Relaxed structures: Ta8Nb2C5

A uniaxial stress strained Ta8Nb2C5 along [100]. Positive strain is tensile. Indices refer to the conventional cell of the ordered crystal (C2/m). The atoms and the rest of the lattice relaxed, so that the only stress is the imposed one.

Ta8Nb2C5 (C2/m), +1.5% uniaxial strain along [100], relaxed in PBEsol:
{"group": "C2/m", "cell": {"a": 19.157, "b": 3.095, "c": 7.25, "beta": 106.09}, "sites": [["C", "2a", 0, 0, 0], ["C", "4i", 0.0999, 0.5, 0.8], ["C", "4i", 0.1997, 0, 0.6017], ["Nb", "4i", 0.1839, 0.5, 0.3825], ["Ta", "4i", 0.0165, 0.5, 0.2189], ["Ta", "4i", 0.0833, 0, 0.5808], ["Ta", "4i", 0.1163, 0, 0.019], ["Ta", "4i", 0.2163, 0.5, 0.8196]]}

Ta8Nb2C5 (C2/m), +3% uniaxial strain along [100], relaxed in PBEsol:
{"group": "C2/m", "cell": {"a": 19.441, "b": 3.096, "c": 7.189, "beta": 106.01}, "sites": [["C", "2a", 0, 0, 0], ["C", "4i", 0.0999, 0.5, 0.8001], ["C", "4i", 0.1996, 0, 0.6016], ["Nb", "4i", 0.185, 0.5, 0.3808], ["Ta", "4i", 0.0155, 0.5, 0.2204], ["Ta", "4i", 0.0843, 0, 0.5792], ["Ta", "4i", 0.1153, 0, 0.0207], ["Ta", "4i", 0.2152, 0.5, 0.8213]]}

Ta8Nb2C5 (C2/m), +4.5% uniaxial strain along [100], relaxed in PBEsol:
{"group": "C2/m", "cell": {"a": 19.726, "b": 3.107, "c": 7.062, "beta": 105.55}, "sites": [["C", "2a", 0, 0, 0], ["C", "4i", 0.0999, 0.5, 0.8001], ["C", "4i", 0.1995, 0, 0.6015], ["Nb", "4i", 0.1868, 0.5, 0.3772], ["Ta", "4i", 0.0136, 0.5, 0.2235], ["Ta", "4i", 0.0861, 0, 0.576], ["Ta", "4i", 0.1134, 0, 0.0242], ["Ta", "4i", 0.2133, 0.5, 0.8246]]}

Ta8Nb2C5 (C2/m), +4.5% uniaxial strain along [100], other dimensions held, relaxed in PBEsol:
{"group": "C2/m", "cell": {"a": 19.724, "b": 3.098, "c": 7.313, "beta": 106.68}, "sites": [["C", "2a", 0, 0, 0], ["C", "4i", 0.0999, 0.5, 0.8], ["C", "4i", 0.1995, 0, 0.6019], ["Nb", "4i", 0.185, 0.5, 0.3825], ["Ta", "4i", 0.0154, 0.5, 0.2189], ["Ta", "4i", 0.0843, 0, 0.5808], ["Ta", "4i", 0.1151, 0, 0.019], ["Ta", "4i", 0.2151, 0.5, 0.8197]]}
